Relaxed structures: SrCaNb2O6

A uniaxial stress strained SrCaNb2O6 along [010]. Positive strain is tensile. Indices refer to the conventional cell of the ordered crystal (Pmn21). The atoms and the rest of the lattice relaxed, so that the only stress is the imposed one.

SrCaNb2O6 (Pmn21), +0.75% uniaxial strain along [010], relaxed in r2SCAN (VASP):
{"group": "Pmn2_1", "cell": {"a": 7.967, "b": 5.712, "c": 5.597}, "sites": [["Ca", "2a", 0, 0.7073, 0.5065], ["Nb", "4b", 0.2497, 0.7503, 0.0001], ["O", "2a", 0, 0.2674, 0.447], ["O", "2a", 0, 0.7609, 0.0693], ["O", "4b", 0.2134, 0.9594, 0.7073], ["O", "4b", 0.2217, 0.4684, 0.7837], ["Sr", "2a", 0, 0.2209, 0.9951]]}

SrCaNb2O6 (Pmn21), +0.75% uniaxial strain along [010], relaxed in PBEsol (Quantum ESPRESSO):
{"group": "Pmn2_1", "cell": {"a": 7.927, "b": 5.69, "c": 5.556}, "sites": [["Ca", "2a", 0, 0.7039, 0.5065], ["Nb", "4b", 0.2497, 0.7504, 0.0002], ["O", "2a", 0, 0.2688, 0.4449], ["O", "2a", 0, 0.7622, 0.0719], ["O", "4b", 0.2122, 0.9579, 0.7055], ["O", "4b", 0.2204, 0.4668, 0.7855], ["Sr", "2a", 0, 0.2175, 0.9943]]}

SrCaNb2O6 (Pmn21), +1.5% uniaxial strain along [010], relaxed in r2SCAN (VASP):
{"group": "Pmn2_1", "cell": {"a": 7.959, "b": 5.755, "c": 5.576}, "sites": [["Ca", "2a", 0, 0.7048, 0.5081], ["Nb", "4b", 0.2497, 0.7504, 0.0001], ["O", "2a", 0, 0.2682, 0.4467], ["O", "2a", 0, 0.7616, 0.07], ["O", "4b", 0.2132, 0.9603, 0.7074], ["O", "4b", 0.221, 0.4696, 0.7832], ["Sr", "2a", 0, 0.2189, 0.994]]}

SrCaNb2O6 (Pmn21), +1.5% uniaxial strain along [010], relaxed in PBEsol (Quantum ESPRESSO):
{"group": "Pmn2_1", "cell": {"a": 7.92, "b": 5.732, "c": 5.533}, "sites": [["Ca", "2a", 0, 0.7013, 0.5083], ["Nb", "4b", 0.2497, 0.7504, 0.0001], ["O", "2a", 0, 0.2694, 0.4446], ["O", "2a", 0, 0.7631, 0.0728], ["O", "4b", 0.212, 0.9588, 0.7056], ["O", "4b", 0.2197, 0.4682, 0.7849], ["Sr", "2a", 0, 0.2155, 0.9932]]}

SrCaNb2O6 (Pmn21), +2.25% uniaxial strain along [010], relaxed in r2SCAN (VASP):
{"group": "Pmn2_1", "cell": {"a": 7.952, "b": 5.798, "c": 5.555}, "sites": [["Ca", "2a", 0, 0.7024, 0.5094], ["Nb", "4b", 0.2496, 0.7505, 0.0001], ["O", "2a", 0, 0.2688, 0.4465], ["O", "2a", 0, 0.7622, 0.0704], ["O", "4b", 0.2131, 0.961, 0.7074], ["O", "4b", 0.2205, 0.4706, 0.7828], ["Sr", "2a", 0, 0.2171, 0.993]]}

SrCaNb2O6 (Pmn21), +2.25% uniaxial strain along [010], relaxed in PBEsol (Quantum ESPRESSO):
{"group": "Pmn2_1", "cell": {"a": 7.911, "b": 5.775, "c": 5.513}, "sites": [["Ca", "2a", 0, 0.6988, 0.51], ["Nb", "4b", 0.2495, 0.7505, 0.0001], ["O", "2a", 0, 0.2699, 0.4441], ["O", "2a", 0, 0.7634, 0.0733], ["O", "4b", 0.2118, 0.96, 0.706], ["O", "4b", 0.219, 0.4696, 0.7842], ["Sr", "2a", 0, 0.2135, 0.992]]}

SrCaNb2O6 (Pmn21), +2.25% uniaxial strain along [010], other dimensions held, relaxed in r2SCAN (VASP):
{"group": "Pmn2_1", "cell": {"a": 7.978, "b": 5.798, "c": 5.616}, "sites": [["Ca", "2a", 0, 0.7046, 0.5089], ["Nb", "4b", 0.2497, 0.7504, 0], ["O", "2a", 0, 0.2682, 0.4471], ["O", "2a", 0, 0.7613, 0.0687], ["O", "4b", 0.2141, 0.9631, 0.7103], ["O", "4b", 0.2209, 0.4722, 0.7803], ["Sr", "2a", 0, 0.2196, 0.9941]]}

SrCaNb2O6 (Pmn21), +2.25% uniaxial strain along [010], other dimensions held, relaxed in PBEsol (Quantum ESPRESSO):
{"group": "Pmn2_1", "cell": {"a": 7.938, "b": 5.775, "c": 5.576}, "sites": [["Ca", "2a", 0, 0.7008, 0.5093], ["Nb", "4b", 0.2496, 0.7505, 0], ["O", "2a", 0, 0.2692, 0.445], ["O", "2a", 0, 0.7624, 0.0713], ["O", "4b", 0.213, 0.962, 0.709], ["O", "4b", 0.2196, 0.4711, 0.7816], ["Sr", "2a", 0, 0.2162, 0.9932]]}
